Computed properties of NbWRuCo5 (Pmm2)

The starting structure is that of NbCo3 (Pm-3m), with 1/2 of the Nb replaced by W and 1/6 of the Co replaced by Ru in one ordered arrangement.

Method
r2SCAN: meta-GGA DFT (VASP), gave the structure
PBEsol: plane-wave DFT (VASP), relaxed for itself
MACE-MPA-0: machine-learned potential, relaxed for itself
TPSS: meta-GGA DFT (VASP), at the r2SCAN geometry

Computing times, on virtual CPUs of a shared AMD EPYC server
Method | k-points | One run
r2SCAN (VASP) | 11×11×6 | not given
r2SCAN (GPAW) | 11×11×6 | 11 min on 8 CPUs
PBEsol (VASP) | 11×11×6 | not given
TPSS (VASP) | 11×11×6 | not given
MACE-MPA-0 | n/a | under 1 s on 1 CPU
One run is the wall time to compute the 8-atom cell from scratch, at fixed geometry with those k-points, plus any analysis of its bands, orbitals and charges, which differs between methods.

The properties listed below are for a state with no moment on Co. The density of states is a broadened average over interpolated bands, and can be 20% or more from the value at the Fermi level itself. A review of the runs doubts the density of states, as the average over energy may be far from the value at the Fermi level itself, and can even change the other way.

Structure
The crystal is orthorhombic (Pmm2). Its primitive cell in POSCAR format:
NbWRuCo5
1.0
3.6509 0 0
0 3.6214 0
0 0 7.2605
Co Nb Ru W
5 1 1 1
Direct
0.5 0 0.2442
0 0.5 0.2448
0.5 0.5 0.0069
0.5 0 0.7574
0.5 0.5 0.493
0 0 0.4934
0 0.5 0.7548
0 0 0.0055

Properties
Method | Formation energy (eV/atom) | Volume per atom (Å³) | Bulk modulus (GPa) | Density of states at E_F (states/eV per atom)
r2SCAN | 0.042 | 12.00 | n/a | 0.74
PBEsol | −0.140 | 11.84 | n/a | 0.90
MACE-MPA-0 | −0.095 | 12.44 | 252 | n/a
TPSS | n/a | n/a | n/a | 0.82

It has no band gap in r2SCAN, and the states at the Fermi level are mainly Co d.

Stability
At 0 K, MACE-MPA-0 finds no imaginary vibration in a supercell of 32 atoms. In r2SCAN it is unstable against its elements.